Relaxed structures: Cd4S3Se

One point defect at a time was put into Cd4S3Se: S vacancy (site 1 of 3); Cd vacancy (site 1 of 4); S interstitial. The perfect cell has 32 atoms. Its lattice was held, and the atoms relaxed.

A neutral S vacancy (site 1 of 3) in Cd4S3Se (P3m1), 32-atom cell, relaxed in PBE:
31
Lattice="8.4828 0 0 -4.2414 7.3463 0 0 0 13.8275" pbc="T T T"
Cd 0.052 4.926 0.003
Cd 2.332 1.345 0.497
S 6.297 1.288 2.502
S 4.266 4.807 2.502
S 0.101 4.954 2.566
Cd 3.901 0.301 3.049
Cd 2.213 3.225 3.049
Cd -1.997 3.743 3.377
Cd 3.604 6.976 3.549
Se 4.182 0.003 5.835
Se 2.095 3.617 5.835
Se 6.338 3.658 6.058
Se 4.191 7.315 6.08
Cd 0.022 4.908 6.936
Cd 2.153 1.241 6.997
Cd 6.262 1.188 7.03
Cd 4.161 4.827 7.03
S 0.049 4.924 9.539
S 2.142 1.235 9.563
S 6.378 1.212 9.612
S 4.24 4.915 9.612
Cd -2.081 3.695 10.364
Cd 0.051 0.028 10.486
Cd 4.238 0.011 10.464
Cd 2.13 3.662 10.464
S -2.055 3.709 12.948
S 4.278 0.053 13.047
S 2.187 3.675 13.047
S 0.208 0.119 13.093
Cd 6.469 1.241 13.733
Cd 4.311 4.98 13.733

A neutral Cd vacancy (site 1 of 4) in Cd4S3Se (P3m1), 32-atom cell, spin-polarized, relaxed in PBE:
{"group": "P3m1", "cell": {"a": 8.483, "c": 13.827}, "sites": [["Cd", "1a", 0, 0, 0.7557], ["Cd", "1b", "1/3", "2/3", 0.5065], ["Cd", "1b", "1/3", "2/3", 0.9993], ["Cd", "3d", 0.0001, 0.5001, 0.7536], ["Cd", "3d", 0.3175, 0.1587, 0.5079], ["Cd", "3d", 0.3332, 0.1666, 0.0035], ["Cd", "3d", 0.5033, 0.0066, 0.2381], ["S", "1a", 0, 0, 0.9403], ["S", "1b", "1/3", "2/3", 0.1859], ["S", "1b", "1/3", "2/3", 0.6925], ["S", "3d", 0.332, 0.166, 0.1862], ["S", "3d", 0.3324, 0.1662, 0.6933], ["S", "3d", 0.5002, 0.0004, 0.9392], ["Se", "1a", 0, 0, 0.4189], ["Se", "3d", 0.5015, 0.0029, 0.4363]]}

A neutral S interstitial in Cd4S3Se (P3m1), 32-atom cell, relaxed in PBE:
33
Lattice="8.4828 0 0 -4.2414 7.3463 0 0 0 13.8275" pbc="T T T"
Cd 1.996 1.232 0.045
Cd 6.3 1.367 0.028
Cd -0.089 4.989 0.018
S 4.039 3.955 1.998
S -3.187 5.587 2.436
S 2.121 1.321 2.601
S 6.442 1.425 2.612
S 0.259 5.107 2.565
Cd 4.29 0.21 3.341
Cd -0.038 0.225 3.517
Cd 2.098 3.713 3.552
Cd -1.72 3.813 3.556
Se 4.236 0.113 6.03
Se -0.038 0.09 6.157
Se -2.109 3.735 6.161
Se 2.113 3.764 6.168
Cd 2.124 1.275 7.078
Cd 6.316 1.282 7.141
Cd -0.02 5.048 7.075
Cd 4.255 4.989 7.111
S 2.07 1.239 9.621
S -0.059 5.03 9.612
S 6.303 1.289 9.674
S 4.181 4.949 9.664
Cd 2.009 3.7 10.322
Cd -2.13 3.748 10.41
Cd 4.191 0.093 10.527
Cd 8.423 0.067 10.463
S 1.849 3.611 12.852
S 8.355 0.021 13.022
S -2.173 3.767 12.952
S 4.178 0.104 13.081
Cd 4.001 4.849 13.419
